BaRh2Sb2 (I4/mmm)

BaRh2Sb2 was derived from BaRh2As2 (I4/mmm) by replacing As by Sb.

The geometry is from r2SCAN (VASP, 520 eV cutoff) under symmetry constraints. Values from PBEsol (VASP) and the machine-learned potential PET-MAD-S 1.6 follow a separate relaxation.

Computing times, on virtual CPUs of a shared Intel Xeon server
Method | k-points | One run
r2SCAN (VASP) | 10×10×10 | 3.8 min on 2 CPUs
PBEsol (VASP) | 10×10×10 | 2.7 min on 1 CPU
r2SCAN+rVV10 (VASP) | 10×10×10 | 4.5 min on 2 CPUs
PET-MAD-S 1.6 | n/a | under 1 s on 1 CPU
One run is the wall time to compute the 5-atom cell from scratch, at fixed geometry with those k-points, plus any analysis of its bands, orbitals and charges, which differs between methods.

The density of states is a broadened average over interpolated bands, and can be 20% or more from the value at the Fermi level itself.

The crystal is tetragonal (I4/mmm). Its primitive cell in JSON:
{"lattice_angstrom": [[0.0, -3.0414, -3.0414], [0.0, -3.0414, 3.0414], [-6.7623, 0.0, -3.0414]], "species": ["Sb", "Sb", "Rh", "Rh", "Ba"], "fractional": [[0.3575, 0.6425, 0.285], [0.6425, 0.3575, 0.715], [0.75, 0.75, 0.5], [0.25, 0.25, 0.5], [0.0, 0.0, 0.0]]}

At 0 K, PET-MAD-S 1.6 finds no imaginary vibration in a supercell of 20 atoms.

Method | Formation energy (eV/atom) | Volume per atom (Å³) | Bulk modulus (GPa) | Density of states at E_F (states/eV per atom)
r2SCAN | −0.778 | 25.02 | n/a | 0.81
PBEsol | −0.678 | 23.96 | n/a | 0.73
PET-MAD-S 1.6 | −0.777 | 25.23 | 54 | n/a

It has no band gap in r2SCAN, and the states at the Fermi level are mainly Rh d.